Relaxed structures: Ba8Sr6Ir

Films of Ba8Sr6Ir were cut with (0001) or (11-20) faces. Each has the bulk's composition, and bare surfaces. Indices refer to the conventional cell of the ordered crystal (R-3). The in-plane lattice was held at the bulk's, and all atoms relaxed.

Ba8Sr6Ir (R-3), relaxed in r2SCAN+D3(BJ)-ATM:
{"group": "R-3", "cell": {"a": 11.713, "c": 21.663}, "sites": [["Ba", "6c", 0, 0, 0.254], ["Ba", "18f", 0.0475, 0.2322, 0.9205], ["Ir", "3a", 0, 0, 0], ["Sr", "18f", 0.0538, 0.2349, 0.4184]]}

The (0001) surface of Ba8Sr6Ir (R-3), 14.1 Å film, relaxed in r2SCAN:
30
Lattice="11.8028 0 0 -5.9014 10.2215 0 0 0 23.6136" pbc="T T F"
Ba 0.805 4.46 6.44
Ba -2.441 7.294 6.44
Ba 1.636 8.688 6.44
Ba 0 0 6.502
Sr 4.192 1.559 6.515
Sr 8.356 2.851 6.515
Sr 5.156 5.811 6.515
Ir 0 6.814 8.103
Ba -1.649 4.931 9.875
Ba 2.456 6.328 9.875
Ba -0.807 9.184 9.875
Sr 9.34 0.518 10.036
Sr 1.68 1.874 10.036
Ba 5.901 3.407 9.973
Sr 6.684 7.83 10.036
Sr -0.783 2.392 13.578
Ba 0 6.814 13.64
Sr 4.221 8.348 13.578
Sr -3.439 9.703 13.578
Ba 6.708 1.038 13.738
Ba 3.446 3.893 13.738
Ba 7.55 5.291 13.738
Ir 5.901 3.407 15.511
Ba 0 0 17.111
Sr 0.746 4.41 17.098
Sr -2.455 7.371 17.098
Sr 1.709 8.662 17.098
Ba 4.265 1.533 17.173
Ba 8.342 2.927 17.173
Ba 5.096 5.761 17.173

The (0001) surface of Ba8Sr6Ir (R-3), 14.1 Å film, relaxed in PBEsol:
30
Lattice="11.4454 0 0 -5.7227 9.912 0 0 0 23.6136" pbc="T T F"
Ba 0.792 4.304 6.546
Ba -2.391 7.074 6.546
Ba 1.599 8.446 6.546
Ba 0 0 6.647
Sr 4.073 1.484 6.674
Sr 8.124 2.786 6.674
Sr 4.971 5.642 6.674
Ir 0 6.608 8.216
Ba -1.608 4.757 9.948
Ba 2.407 6.141 9.948
Ba -0.799 8.926 9.948
Ba 5.723 3.304 10.039
Sr 9.033 0.474 10.062
Sr 1.616 1.853 10.062
Sr 6.519 7.586 10.062
Sr -0.796 2.326 13.552
Ba 0 6.608 13.575
Sr 4.106 8.059 13.552
Sr -3.31 9.438 13.552
Ba 6.522 0.986 13.665
Ba 3.315 3.771 13.665
Ba 7.331 5.155 13.665
Ir 5.723 3.304 15.398
Sr 0.751 4.27 16.94
Sr -2.401 7.126 16.94
Sr 1.649 8.428 16.94
Ba 0 0 16.967
Ba 4.123 1.466 17.067
Ba 8.114 2.838 17.067
Ba 4.931 5.608 17.067

The (0001) surface of Ba8Sr6Ir (R-3), 14.1 Å film, relaxed in r2SCAN+D3(BJ)-ATM:
30
Lattice="11.7128 0 0 -5.8564 10.1436 0 0 0 23.6136" pbc="T T F"
Ba 0 0 6.527
Sr 4.162 1.544 6.545
Sr 8.294 2.833 6.545
Ba 0.799 4.416 6.458
Sr 5.113 5.767 6.545
Ba -2.431 7.244 6.458
Ba 1.632 8.627 6.458
Ir 0 6.762 8.126
Ba -1.646 4.885 9.893
Ba 2.449 6.276 9.893
Ba -0.803 9.126 9.893
Sr 9.265 0.507 10.047
Sr 1.663 1.866 10.047
Ba 5.856 3.381 10
Sr 6.641 7.77 10.047
Sr -0.785 2.374 13.567
Ba 0 6.762 13.614
Sr 4.193 8.277 13.567
Sr -3.409 9.636 13.567
Ba 6.659 1.017 13.72
Ba 3.408 3.868 13.72
Ba 7.502 5.258 13.72
Ir 5.856 3.381 15.487
Ba 0 0 17.086
Sr 0.744 4.377 17.069
Sr -2.438 7.311 17.069
Sr 1.694 8.599 17.069
Ba 4.224 1.516 17.156
Ba 8.288 2.9 17.156
Ba 5.057 5.727 17.156

The (11-20) surface of Ba8Sr6Ir (R-3), 11.4 Å film, relaxed in r2SCAN:
30
Lattice="9.9718 0.0043 0 -4.0045 14.9234 0 0 0 23.5352" pbc="T T F"
Ba 4.1 9.057 6.394
Sr 6.084 1.538 6.553
Ba 3.117 4.919 7.118
Sr 1.043 12.414 7.312
Ba 0.14 8.045 7.848
Sr 2.055 0.596 8.105
Ir 3.015 7.464 8.621
Ba 8.936 3.7 8.936
Ba -2.896 11.318 8.972
Ba 5.864 6.902 9.673
Sr 4 14.37 9.656
Ba 2.97 10.017 10.375
Sr 5.022 2.549 10.48
Ba 2.006 5.954 11.153
Sr 0.047 13.353 11.334
Sr -1.068 9.035 12.201
Ba 0.978 1.51 12.383
Sr 7.933 4.919 13.055
Ba 5.981 12.374 13.161
Ba 7.091 0.566 13.862
Sr 4.951 8.021 13.879
Ba 4.019 3.768 14.599
Ba 1.875 11.069 14.563
Ir 9.94 0.004 14.914
Sr 0.929 6.868 15.43
Ba -1.16 14.342 15.687
Sr -2.064 9.974 16.223
Ba -0.133 2.545 16.417
Sr 6.872 5.93 16.982
Ba 4.851 13.334 17.141

The (11-20) surface of Ba8Sr6Ir (R-3), 11.4 Å film, relaxed in PBEsol:
30
Lattice="9.6656 0.0002 0 -3.8874 14.4675 0 0 0 23.5352" pbc="T T F"
Ba 3.972 8.81 6.508
Sr 5.928 1.508 6.68
Ba 2.991 4.752 7.199
Sr 0.984 12.017 7.453
Ba 0.085 7.799 7.946
Sr 1.97 0.576 8.182
Ir 2.907 7.243 8.729
Ba 8.685 3.604 9.013
Ba -2.843 10.957 9.047
Ba 5.709 6.686 9.713
Sr 3.873 13.946 9.75
Ba 2.876 9.745 10.431
Sr 4.858 2.506 10.502
Ba 1.942 5.749 11.189
Sr 0.002 12.953 11.375
Sr -1 8.748 12.16
Ba 0.947 1.485 12.346
Sr 7.697 4.728 13.033
Ba 5.791 11.956 13.105
Ba 6.846 0.548 13.823
Sr 4.794 7.756 13.785
Ba 3.87 3.63 14.523
Ba 1.844 10.745 14.488
Ir 5.761 14.458 14.806
Sr 0.919 6.658 15.353
Ba -1.083 13.903 15.589
Sr -1.982 9.684 16.082
Ba -0.102 2.481 16.336
Sr 6.627 5.726 16.855
Ba 4.696 12.892 17.027

The (11-20) surface of Ba8Sr6Ir (R-3), 11.4 Å film, relaxed in r2SCAN+D3(BJ)-ATM:
30
Lattice="9.8928 0.0015 0 -3.9769 14.8068 0 0 0 23.5352" pbc="T T F"
Ba 4.08 9.015 6.409
Sr 6.088 1.539 6.555
Ba 3.103 4.882 7.115
Sr 1.034 12.329 7.325
Ba 0.124 7.99 7.854
Sr 2.029 0.601 8.094
Ir 2.993 7.413 8.633
Ba 8.879 3.686 8.965
Ba -2.875 11.234 8.992
Ba 5.833 6.846 9.685
Sr 3.972 14.258 9.671
Ba 2.943 9.953 10.387
Sr 4.98 2.53 10.473
Ba 1.991 5.903 11.158
Sr 0.034 13.256 11.34
Sr -1.053 8.955 12.196
Ba 0.967 1.501 12.377
Sr 7.871 4.876 13.062
Ba 5.931 12.259 13.149
Ba 7.018 0.559 13.85
Sr 4.902 7.954 13.864
Ba 1.856 10.977 14.543
Ba 3.972 3.719 14.57
Ir 5.88 14.799 14.902
Sr 0.929 6.804 15.441
Ba -1.143 14.221 15.681
Sr -2.053 9.882 16.21
Ba -0.145 2.522 16.42
Sr 6.763 5.866 16.98
Ba 4.794 13.198 17.126
